Relaxed structures: NaSbO3

In NaSbO3, a fraction x of the Na atoms was replaced by K. Every composition used one cell of 10 atoms with 2 of these sites, and the atoms and the lattice relaxed.

KNaSb2O6 (R3), relaxed in r2SCAN (VASP):
{"group": "R3", "cell": {"a": 5.366, "c": 17.302}, "sites": [["K", "3a", 0, 0, 0.6403], ["Na", "3a", 0, 0, 0.365], ["O", "9b", 0.0056, 0.6247, 0.4341], ["O", "9b", 0.0758, 0.3403, 0.8982], ["Sb", "3a", 0, 0, 0.162], ["Sb", "3a", 0, 0, 0.8357]]}
